Relaxed structures: Pt8Cu

In Pt8Cu, every Cu atom was replaced by Pd or Ag. Each began in the structure of Pt8Cu, and the atoms and the lattice relaxed within its symmetry.

Pt8Cu (I4/mmm), relaxed in LDA (VASP):
{"group": "I4/mmm", "cell": {"a": 8.202, "c": 3.87}, "sites": [["Cu", "2a", 0, 0, 0], ["Pt", "8h", 0.163, 0.163, 0.5], ["Pt", "8i", 0, 0.329, 0]]}

Pt8Cu (I4/mmm), relaxed in vdW-DF3-opt1 (Quantum ESPRESSO):
{"group": "I4/mmm", "cell": {"a": 8.275, "c": 3.903}, "sites": [["Cu", "2a", 0, 0, 0], ["Pt", "8h", 0.163, 0.163, 0.5], ["Pt", "8i", 0, 0.3291, 0]]}

Pt8Cu (I4/mmm), relaxed in r2SCAN+D3(BJ)-ATM+SOC (our DFT code):
{"group": "I4/mmm", "cell": {"a": 8.266, "c": 3.909}, "sites": [["Cu", "2a", 0, 0, 0], ["Pt", "8h", 0.163, 0.163, 0.5], ["Pt", "8i", 0, 0.3291, 0]]}

Pt8Pd (I4/mmm), relaxed in r2SCAN+D3(BJ)-ATM+SOC (our DFT code):
{"group": "I4/mmm", "cell": {"a": 8.331, "c": 3.932}, "sites": [["Pd", "2a", 0, 0, 0], ["Pt", "8h", 0.1665, 0.1665, 0.5], ["Pt", "8i", 0, 0.3328, 0]]}

Pt8Ag (I4/mmm), relaxed in r2SCAN (our DFT code):
{"group": "I4/mmm", "cell": {"a": 8.377, "c": 3.96}, "sites": [["Ag", "2a", 0, 0, 0], ["Pt", "8h", 0.1669, 0.1669, 0.5], ["Pt", "8i", 0, 0.333, 0]]}

Pt8Ag (I4/mmm), relaxed in LDA (VASP):
{"group": "I4/mmm", "cell": {"a": 8.283, "c": 3.918}, "sites": [["Ag", "2a", 0, 0, 0], ["Pt", "8h", 0.1669, 0.1669, 0.5], ["Pt", "8i", 0, 0.3329, 0]]}

Pt8Ag (I4/mmm), relaxed in vdW-DF3-opt1 (Quantum ESPRESSO):
{"group": "I4/mmm", "cell": {"a": 8.363, "c": 3.953}, "sites": [["Ag", "2a", 0, 0, 0], ["Pt", "8h", 0.167, 0.167, 0.5], ["Pt", "8i", 0, 0.3331, 0]]}

Pt8Ag (I4/mmm), relaxed in r2SCAN+D3(BJ)-ATM+SOC (our DFT code):
{"group": "I4/mmm", "cell": {"a": 8.359, "c": 3.956}, "sites": [["Ag", "2a", 0, 0, 0], ["Pt", "8h", 0.1673, 0.1673, 0.5], ["Pt", "8i", 0, 0.3333, 0]]}

Pt8Ag (I4/mmm), relaxed in HSE06 (our DFT code):
{"group": "I4/mmm", "cell": {"a": 8.354, "c": 3.947}, "sites": [["Ag", "2a", 0, 0, 0], ["Pt", "8h", 0.1662, 0.1662, 0.5], ["Pt", "8i", 0, 0.3328, 0]]}

Pt8Ag (I4/mmm), held on the lattice of Pt8Cu, relaxed in r2SCAN (our DFT code):
{"group": "I4/mmm", "cell": {"a": 8.291, "c": 3.906}, "sites": [["Ag", "2a", 0, 0, 0], ["Pt", "8h", 0.1667, 0.1667, 0.5], ["Pt", "8i", 0, 0.3328, 0]]}

Pt8Ag (I4/mmm), held on the lattice of Pt8Cu, relaxed in PBEsol (our DFT code):
{"group": "I4/mmm", "cell": {"a": 8.24, "c": 3.888}, "sites": [["Ag", "2a", 0, 0, 0], ["Pt", "8h", 0.1669, 0.1669, 0.5], ["Pt", "8i", 0, 0.3329, 0]]}

Pt8Ag (I4/mmm), held on the lattice of Pt8Cu, relaxed in r2SCAN+D3(BJ)-ATM+SOC (our DFT code):
{"group": "I4/mmm", "cell": {"a": 8.266, "c": 3.909}, "sites": [["Ag", "2a", 0, 0, 0], ["Pt", "8h", 0.167, 0.167, 0.5], ["Pt", "8i", 0, 0.3331, 0]]}
